Crystal record: Fe2Rh3Pt2Ni (Pmm2)

Fe2Rh3Pt2Ni was modelled from Fe2Co3Pt2Ni (Pmm2; itself made from CoFe by substitution) by replacing Co by Rh.

We optimised the atoms and lattice with plane-wave r2SCAN in VASP, keeping the symmetry. For comparison we relaxed it with PBEsol (VASP) and the machine-learned potential MACE-MPA-0.

Computing times, on virtual CPUs of a shared Intel Xeon server
Method | k-points | One run
r2SCAN (VASP) | 12×6×6 | not given
r2SCAN (GPAW) | 12×6×6 | 17 min on 8 CPUs
PBEsol (VASP) | 12×6×6 | not given
MACE-MPA-0 | n/a | under 1 s on 1 CPU
PBEsol+DMFT (w2dynamics) | 12×6×6 | not given
One run is the wall time to compute the 8-atom cell from scratch, at fixed geometry with those k-points, plus any analysis of its bands, orbitals and charges, which differs between methods. DMFT's k-points and times are for primitive cells, which can have fewer atoms, and one run covers its bands and all the iterations of its loop.

The cell's proportions changed by 25% as it relaxed. r2SCAN tends to overstate a metal's moments. The spins were started parallel, and another order may lie lower.

Method | Formation energy (eV/atom) | Spin moment per atom (μB) | Volume per atom (Å³) | Bulk modulus (GPa)
r2SCAN | −0.092 | 1.25 | 13.62 | n/a
PBEsol | −0.027 | 0.72 | 13.00 | n/a
MACE-MPA-0 | −0.049 | n/a | 13.81 | 215

It has no band gap in r2SCAN, and the states at the Fermi level are mainly Rh d and Pt d. r2SCAN-L in the program VASP has no result, as it failed a test of convergence. Dynamical mean-field theory (PBEsol+DMFT in w2dynamics; U = 6.6 eV and J = 0.82 eV on Fe d; U = 8.5 eV and J = 0.93 eV on Ni d; U = 4.5 eV and J = 0.67 eV on Rh d) describes the paramagnet at 600 K. Such results depend on U and J. The paramagnet is a bad metal, in which d electrons of Fe scatter too strongly to form quasiparticles, so it has no mass enhancement. It has unscreened d moments of up to 2.4 μB.

At 0 K, MACE-MPA-0 finds no imaginary vibration in a supercell of 64 atoms.

data_Fe2Rh3Pt2Ni
_symmetry_space_group_name_H-M 'Pmm2'
_symmetry_Int_Tables_number 25
_cell_length_a 2.735
_cell_length_b 5.455
_cell_length_c 7.303
_cell_angle_alpha 90
_cell_angle_beta 90
_cell_angle_gamma 90
loop_
_atom_site_label
_atom_site_fract_x
_atom_site_fract_y
_atom_site_fract_z
Fe1 0 0.2438 0.4943
Rh1 0.5 0.5 0.2716
Rh2 0.5 0.5 0.7295
Rh3 0.5 0 0.7328
Ni1 0.5 0 0.2654
Pt1 0 0.2474 0.006